Relaxed structures: BaMn2Ge2

In BaMn2Ge2, one Ba atom in 5 was replaced by K, Y or Cs. All runs used one cell of 25 atoms, in which the atoms and the lattice relaxed.

K substituting for Ba in BaMn2Ge2 (I4/mmm), 1 in 5, spin-polarized, relaxed in PBEsol:
{"group": "I4/m", "cell": {"a": 8.996, "c": 12.459}, "sites": [["Ba", "8h", 0.1044, 0.3018, 0.5], ["Ge", "4e", 0, 0, 0.3544], ["Ge", "16i", 0.0998, 0.2994, 0.1462], ["K", "2a", 0, 0, 0], ["Mn", "4d", 0, 0.5, 0.25], ["Mn", "16i", 0.1, 0.8, 0.2504]]}

K substituting for Ba in BaMn2Ge2 (I4/mmm), 1 in 5, spin-polarized, relaxed in r2SCAN (doubtful):
{"group": "I4/m", "cell": {"a": 9.89, "c": 11.945}, "sites": [["Ba", "8h", 0.1048, 0.3042, 0.5], ["Ge", "4e", 0, 0, 0.3674], ["Ge", "16i", 0.1022, 0.3014, 0.1455], ["K", "2a", 0, 0, 0], ["Mn", "4d", 0, 0.5, 0.25], ["Mn", "16i", 0.0969, 0.8038, 0.2506]]}

Y substituting for Ba in BaMn2Ge2 (I4/mmm), 1 in 5, spin-polarized, relaxed in PBEsol:
{"group": "I4/m", "cell": {"a": 9.0, "c": 11.714}, "sites": [["Ba", "8h", 0.0973, 0.2911, 0.5], ["Ge", "4e", 0, 0, 0.3438], ["Ge", "16i", 0.0951, 0.2965, 0.1331], ["Mn", "4d", 0, 0.5, 0.25], ["Mn", "16i", 0.1058, 0.7933, 0.2461], ["Y", "2a", 0, 0, 0]]}

Y substituting for Ba in BaMn2Ge2 (I4/mmm), 1 in 5, spin-polarized, relaxed in r2SCAN (doubtful):
{"group": "I4/m", "cell": {"a": 9.85, "c": 11.266}, "sites": [["Ba", "8h", 0.0987, 0.3005, 0.5], ["Ge", "4e", 0, 0, 0.3719], ["Ge", "16i", 0.0983, 0.2953, 0.1281], ["Mn", "4d", 0, 0.5, 0.25], ["Mn", "16i", 0.1, 0.8024, 0.2485], ["Y", "2a", 0, 0, 0]]}

Cs substituting for Ba in BaMn2Ge2 (I4/mmm), 1 in 5, spin-polarized, relaxed in PBEsol:
{"group": "I4/m", "cell": {"a": 8.993, "c": 12.838}, "sites": [["Ba", "8h", 0.1069, 0.6947, 0.5], ["Cs", "2a", 0, 0, 0], ["Ge", "4e", 0, 0, 0.3584], ["Ge", "16i", 0.1014, 0.6994, 0.1511], ["Mn", "4d", 0, 0.5, 0.25], ["Mn", "16i", 0.0976, 0.197, 0.2523]]}
